Relaxed structures: TiCo3

Biaxial strain was applied to TiCo3 in the (111) plane. Positive strain is tensile. The atoms and the rest of the lattice relaxed, so that the only stress is the imposed one.

TiCo3 (Pm-3m), -1.2% biaxial strain in the (111) plane, spin-polarized, relaxed in r2SCAN (our DFT code) (doubtful):
{"group": "R-3m", "cell": {"a": 5.011, "c": 6.253}, "sites": [["Co", "9e", 0, 0.5, 0], ["Ti", "3a", 0, 0, 0]]}

TiCo3 (Pm-3m), -1.2% biaxial strain in the (111) plane, spin-polarized, relaxed in PBEsol (our DFT code) (doubtful: the cells may be in different spin or electronic states, so their differences needn't come from the stated change):
{"group": "R-3m", "cell": {"a": 4.957, "c": 6.129}, "sites": [["Co", "9e", 0, 0.5, 0], ["Ti", "3a", 0, 0, 0]]}

TiCo3 (Pm-3m), -1.2% biaxial strain in the (111) plane, spin-polarized, relaxed in LDA (Quantum ESPRESSO):
{"group": "R-3m", "cell": {"a": 4.874, "c": 6.081}, "sites": [["Co", "9e", 0, 0.5, 0], ["Ti", "3a", 0, 0, 0]]}

TiCo3 (Pm-3m), -2.4% biaxial strain in the (111) plane, spin-polarized, relaxed in r2SCAN (our DFT code) (doubtful):
{"group": "R-3m", "cell": {"a": 4.95, "c": 6.296}, "sites": [["Co", "9e", 0, 0.5, 0], ["Ti", "3a", 0, 0, 0]]}

TiCo3 (Pm-3m), -2.4% biaxial strain in the (111) plane, spin-polarized, relaxed in PBEsol (our DFT code) (doubtful: the cells may be in different spin or electronic states, so their differences needn't come from the stated change):
{"group": "R-3m", "cell": {"a": 4.897, "c": 6.167}, "sites": [["Co", "9e", 0, 0.5, 0], ["Ti", "3a", 0, 0, 0]]}

TiCo3 (Pm-3m), -2.4% biaxial strain in the (111) plane, spin-polarized, relaxed in LDA (Quantum ESPRESSO):
{"group": "R-3m", "cell": {"a": 4.815, "c": 6.122}, "sites": [["Co", "9e", 0, 0.5, 0], ["Ti", "3a", 0, 0, 0]]}

TiCo3 (Pm-3m), -3.6% biaxial strain in the (111) plane, spin-polarized, relaxed in r2SCAN (our DFT code) (doubtful):
{"group": "R-3m", "cell": {"a": 4.889, "c": 6.341}, "sites": [["Co", "9e", 0, 0.5, 0], ["Ti", "3a", 0, 0, 0]]}

TiCo3 (Pm-3m), -3.6% biaxial strain in the (111) plane, spin-polarized, relaxed in PBEsol (our DFT code) (doubtful: the cells may be in different spin or electronic states, so their differences needn't come from the stated change):
{"group": "R-3m", "cell": {"a": 4.836, "c": 6.206}, "sites": [["Co", "9e", 0, 0.5, 0], ["Ti", "3a", 0, 0, 0]]}

TiCo3 (Pm-3m), -3.6% biaxial strain in the (111) plane, spin-polarized, relaxed in LDA (Quantum ESPRESSO):
{"group": "R-3m", "cell": {"a": 4.756, "c": 6.163}, "sites": [["Co", "9e", 0, 0.5, 0], ["Ti", "3a", 0, 0, 0]]}

TiCo3 (Pm-3m), -3.6% biaxial strain in the (111) plane, other dimensions held, spin-polarized, relaxed in r2SCAN (our DFT code) (doubtful):
{"group": "R-3m", "cell": {"a": 4.889, "c": 6.211}, "sites": [["Co", "9e", 0, 0.5, 0], ["Ti", "3a", 0, 0, 0]]}

TiCo3 (Pm-3m), -3.6% biaxial strain in the (111) plane, other dimensions held, spin-polarized, relaxed in PBEsol (our DFT code) (doubtful: the cells may be in different spin or electronic states, so their differences needn't come from the stated change):
{"group": "R-3m", "cell": {"a": 4.836, "c": 6.145}, "sites": [["Co", "9e", 0, 0.5, 0], ["Ti", "3a", 0, 0, 0]]}

TiCo3 (Pm-3m), -3.6% biaxial strain in the (111) plane, other dimensions held, spin-polarized, relaxed in LDA (Quantum ESPRESSO):
{"group": "R-3m", "cell": {"a": 4.756, "c": 6.042}, "sites": [["Co", "9e", 0, 0.5, 0], ["Ti", "3a", 0, 0, 0]]}
